Relaxed structures: ZnS

Biaxial strain was applied to ZnS in the (111) plane. Positive strain is tensile. The atoms and the rest of the lattice relaxed, so that the only stress is the imposed one.

ZnS (F-43m), -2% biaxial strain in the (111) plane, relaxed in PBE (VASP):
{"group": "R3m", "cell": {"a": 3.773, "c": 9.549}, "sites": [["S", "3a", 0, 0, 0.2481], ["Zn", "3a", 0, 0, 0.0019]]}

ZnS (F-43m), -1% biaxial strain in the (111) plane, relaxed in PBE (VASP):
{"group": "R3m", "cell": {"a": 3.812, "c": 9.488}, "sites": [["S", "3a", 0, 0, 0.7509], ["Zn", "3a", 0, 0, 0.9991]]}

ZnS (F-43m), +1% biaxial strain in the (111) plane, relaxed in PBE (VASP):
{"group": "R3m", "cell": {"a": 3.889, "c": 9.376}, "sites": [["S", "3a", 0, 0, 0.2509], ["Zn", "3a", 0, 0, 0.9991]]}

ZnS (F-43m), +2% biaxial strain in the (111) plane, relaxed in PBE (VASP) (doubtful):
{"group": "R3m", "cell": {"a": 3.927, "c": 9.323}, "sites": [["S", "3a", 0, 0, 0.7483], ["Zn", "3a", 0, 0, 0.0017]]}

ZnS (F-43m), +2% biaxial strain in the (111) plane, other dimensions held, relaxed in PBE (VASP):
{"group": "R3m", "cell": {"a": 3.927, "c": 9.431}, "sites": [["S", "3a", 0, 0, 0.749], ["Zn", "3a", 0, 0, 0.001]]}
